LuCoNiO4 (R3m)

LuCoNiO4 was built from LuCoMnO4 (R3m; itself made from LuFe2O4 by substitution) by replacing Mn by Ni.

How was it computed?
PBE: plane-wave DFT (VASP), gave the structure
PET-OMat-S: machine-learned potential, relaxed for itself
AM05: plane-wave DFT (Quantum ESPRESSO), at the PBE geometry

Computing times, on virtual CPUs of a shared server
Method | k-points | One run
PBE (VASP) | 12×12×12 | not given
AM05 (Quantum ESPRESSO) | 12×12×12 | 14 min on 16 CPUs
PET-OMat-S | n/a | under 1 s on 1 CPU
One run is the wall time to compute the 7-atom cell from scratch, at fixed geometry with those k-points, plus any analysis of its bands, orbitals and charges, which differs between methods.

The density of states is a broadened average over interpolated bands, and can be 20% or more from the value at the Fermi level itself. PBE often misses the gap of magnetic compounds like this one. PBE (VASP): With the Lu_3 pseudopotential, Lu's bonds to O and F come out up to about 1% shorter than in all-electron runs with the same functional, and volumes up to 4% smaller. The spins were started parallel, and another order may lie lower.

Where are the atoms?
The crystal is trigonal (R3m). Its primitive cell in fractional coordinates:
a, b, c = 3.384, 3.384, 8.446 Å; α, β, γ = 90°, 101.56°, 120°
O 0.5868 0.2934 0.8802
O 0.4231 0.7116 0.1347
O 0.2524 0.1262 0.3787
O 0.7289 0.8644 0.5933
Ni 0.4279 0.214 0.6419
Co 0.5762 0.7881 0.3642
Lu 0.0047 0.0023 0.007

What does the calculation predict?
Property | Method and value
Formation energy (eV/atom) | PBE gives −1.785
Spin moment per atom (μB) | PBE gives 0.54, AM05 gives 0.53
Volume per atom (Å³) | PBE gives 11.64, PET-OMat-S gives 11.99
Bulk modulus (GPa) | PET-OMat-S gives 140
Density of states at E_F (states/eV per atom) | PBE gives 0.55, AM05 gives 0.62

It has no band gap in PBE, and the states at the Fermi level are mainly Co d and Ni d.

What is known of its stability?
At 0 K, PET-OMat-S finds no imaginary vibration in a supercell of 28 atoms.